Relaxed structures: RuPdP

Films of RuPdP with (110) faces were cut to different thicknesses. Each has the bulk's composition, and bare surfaces. The in-plane lattice was held at the bulk's, and all atoms relaxed.

RuPdP (F-43m), relaxed in optB88-vdW (SIESTA):
{"group": "F-43m", "cell": {"a": 5.623}, "sites": [["P", "4c", 0.25, 0.25, 0.25], ["Pd", "4b", 0, 0, 0.5], ["Ru", "4a", 0, 0, 0]]}

The (110) surface of RuPdP (F-43m), 3.9 Å film, relaxed in r2SCAN (VASP):
6
Lattice="5.5614 0 0 0 3.9325 0 0 0 14.9556" pbc="T T F"
Pd 0.021 1.966 6.361
P 4.089 0 6.56
Ru 2.842 1.966 6.687
Ru 0.061 0 8.268
P 1.308 1.966 8.395
Pd 2.802 0 8.594

The (110) surface of RuPdP (F-43m), 3.9 Å film, relaxed in PBEsol (VASP):
6
Lattice="5.5307 0 0 0 3.9108 0 0 0 14.9556" pbc="T T F"
Pd 0.016 1.955 6.383
P 4.076 0 6.548
Ru 2.821 1.955 6.682
Ru 0.056 0 8.274
P 1.31 1.955 8.407
Pd 2.781 0 8.572

The (110) surface of RuPdP (F-43m), 3.9 Å film, relaxed in optB88-vdW (SIESTA):
6
Lattice="5.6229 0 0 0 3.976 0 0 0 14.9556" pbc="T T F"
Pd 0.039 1.988 6.314
P 4.12 0 6.516
Ru 2.87 1.988 6.703
Ru 0.059 0 8.253
P 1.308 1.988 8.44
Pd 2.85 0 8.642

The (110) surface of RuPdP (F-43m), 5.9 Å film, relaxed in r2SCAN (VASP):
9
Lattice="5.5614 0 0 0 3.9325 0 0 0 16.9111" pbc="T T F"
P 4.134 0 6.505
Pd 5.557 1.966 6.481
Ru 2.8 1.966 6.609
Ru 0.027 0 8.456
Pd 2.812 0 8.456
P 1.377 1.966 8.456
Ru 2.8 1.966 10.303
P 4.134 0 10.406
Pd 5.557 1.966 10.43

The (110) surface of RuPdP (F-43m), 5.9 Å film, relaxed in PBEsol (VASP):
9
Lattice="5.5307 0 0 0 3.9108 0 0 0 16.9111" pbc="T T F"
P 4.113 0 6.508
Pd 5.526 1.955 6.498
Ru 2.786 1.955 6.615
Ru 0.023 0 8.456
Pd 2.795 0 8.456
P 1.367 1.955 8.456
Ru 2.786 1.955 10.297
P 4.113 0 10.403
Pd 5.526 1.955 10.413

The (110) surface of RuPdP (F-43m), 5.9 Å film, relaxed in optB88-vdW (SIESTA):
9
Lattice="5.6229 0 0 0 3.976 0 0 0 16.9111" pbc="T T F"
Pd 0.015 1.988 6.444
P 4.174 0 6.458
Ru 2.835 1.988 6.59
Ru 0.011 0 8.456
Pd 2.837 0 8.456
P 1.378 1.988 8.456
Ru 2.835 1.988 10.321
P 4.174 0 10.453
Pd 0.015 1.988 10.468

The (110) surface of RuPdP (F-43m), 7.8 Å film, relaxed in r2SCAN (VASP):
12
Lattice="5.5614 0 0 0 3.9325 0 0 0 18.8667" pbc="T T F"
Pd 0.017 1.966 6.43
P 4.118 0 6.52
Ru 2.827 1.966 6.634
Ru 0.005 0 8.399
P 1.373 1.966 8.415
Pd 2.784 0 8.531
Pd 0.003 1.966 10.336
P 4.154 0 10.452
Ru 2.785 1.966 10.468
Ru 0.046 0 12.233
P 1.337 1.966 12.347
Pd 2.797 0 12.437

The (110) surface of RuPdP (F-43m), 7.8 Å film, relaxed in PBEsol (VASP):
12
Lattice="5.5307 0 0 0 3.9108 0 0 0 18.8667" pbc="T T F"
P 4.099 0 6.525
Pd 0.011 1.955 6.457
Ru 2.808 1.955 6.642
Ru 0.005 0 8.409
P 1.369 1.955 8.428
Pd 2.77 0 8.528
Pd 0.005 1.955 10.338
P 4.134 0 10.438
Ru 2.77 1.955 10.458
Ru 0.042 0 12.225
P 1.333 1.955 12.342
Pd 2.777 0 12.41

The (110) surface of RuPdP (F-43m), 7.8 Å film, relaxed in optB88-vdW (SIESTA):
12
Lattice="5.6229 0 0 0 3.976 0 0 0 18.8667" pbc="T T F"
Pd 0.044 1.988 6.375
P 4.163 0 6.458
Ru 2.872 1.988 6.613
Ru 5.61 0 8.378
P 1.378 1.988 8.406
Pd 2.801 0 8.528
Pd 5.612 1.988 10.338
P 4.19 0 10.46
Ru 2.798 1.988 10.489
Ru 0.061 0 12.254
P 1.351 1.988 12.408
Pd 2.856 0 12.492

The (110) surface of RuPdP (F-43m), 9.8 Å film, relaxed in r2SCAN (VASP):
15
Lattice="5.5614 0 0 0 3.9325 0 0 0 20.8222" pbc="T T F"
Pd 5.556 1.966 6.447
P 4.113 0 6.514
Ru 2.8 1.966 6.6
Ru 0.018 0 8.418
P 1.386 1.966 8.425
Pd 2.798 0 8.492
P 4.186 0 10.411
Pd 0.008 1.966 10.411
Ru 2.787 1.966 10.411
Pd 2.798 0 12.33
Ru 0.018 0 12.404
P 1.386 1.966 12.397
Ru 2.8 1.966 14.222
P 4.113 0 14.308
Pd 5.556 1.966 14.375

The (110) surface of RuPdP (F-43m), 9.8 Å film, relaxed in PBEsol (VASP):
15
Lattice="5.5307 0 0 0 3.9108 0 0 0 20.8222" pbc="T T F"
P 4.094 0 6.526
Pd 5.521 1.955 6.475
Ru 2.781 1.955 6.615
Ru 0.018 0 8.428
P 1.379 1.955 8.441
Pd 2.784 0 8.5
P 4.164 0 10.411
Pd 0.008 1.955 10.411
Ru 2.771 1.955 10.411
Pd 2.784 0 12.323
Ru 0.018 0 12.394
P 1.379 1.955 12.382
Ru 2.781 1.955 14.207
P 4.094 0 14.297
Pd 5.521 1.955 14.347

The (110) surface of RuPdP (F-43m), 9.8 Å film, relaxed in optB88-vdW (SIESTA):
15
Lattice="5.6229 0 0 0 3.976 0 0 0 20.8222" pbc="T T F"
P 4.156 0 6.446
Pd 0.015 1.988 6.386
Ru 2.836 1.988 6.564
Ru 0.008 0 8.388
P 1.393 1.988 8.408
Pd 2.824 0 8.478
P 4.234 0 10.411
Pd 0.007 1.988 10.411
Ru 2.818 1.988 10.411
Pd 2.824 0 12.344
Ru 0.008 0 12.434
P 1.393 1.988 12.414
Ru 2.836 1.988 14.258
P 4.156 0 14.376
Pd 0.015 1.988 14.437
